Crystal record: KV2Br5Cl (Cm)

This crystal was modelled from KV2Cl6 (P-31m) by replacing 83.3% of the Cl by Br in an ordered pattern.

Method
We optimised the atoms and lattice with plane-wave r2SCAN in VASP, keeping the symmetry. For comparison we relaxed it with PBEsol (GPAW) and the machine-learned potential SevenNet-0.

Computing times, on virtual CPUs of a shared AMD EPYC server
Method | k-points | One run
r2SCAN (VASP) | 6×6×5 | not given
PBEsol (GPAW) | 6×6×5 | 5.3 min on 8 CPUs
SevenNet-0 | n/a | under 1 s on 1 CPU
One run is the wall time to compute the 9-atom cell from scratch, at fixed geometry with those k-points, plus any analysis of its bands, orbitals and charges, which differs between methods.

r2SCAN often misses the gap of magnetic compounds like this one. The formation energy's elemental references include the Br2 molecule. The spins were started parallel, and another order may lie lower.

Structure
{"space_group": "Cm (No. 8)", "abc_angstrom": [6.718, 11.389, 7.191], "angles": [90, 92.94, 90], "sites": [["Br", "4b", 0.1873, 0.1799, 0.6976], ["Br", "4b", 0.2984, 0.3149, 0.2874], ["Br", "2a", 0.6399, 0, 0.7112], ["Cl", "2a", 0.3762, 0, 0.3098], ["K", "2a", 0.0234, 0, 0.0152], ["V", "4b", 0.4946, 0.1656, 0.4968]]}

Properties
Formation energy (eV/atom): r2SCAN gives −1.578, PBEsol gives −1.261, SevenNet-0 gives −1.276
Spin moment per atom (μB): r2SCAN gives 0.56, PBEsol gives 0.56
Volume per atom (Å³): r2SCAN gives 30.52, PBEsol gives 29.53, SevenNet-0 gives 31.75
Bulk modulus (GPa): SevenNet-0 gives 15

It has no band gap in r2SCAN, and the states at the Fermi level are mainly V d. The hybrid HSE06 in the program VASP has no result, as it failed a test of convergence. PBEsol+DMFT in the program w2dynamics has no result, as its self-consistent loop didn't settle.

Stability
At 0 K, SevenNet-0 finds no imaginary vibration in a supercell of 72 atoms. Its r2SCAN energy of mixing from KV2Cl6 and KV2Br6 in the P-31m structure is −6 meV/atom.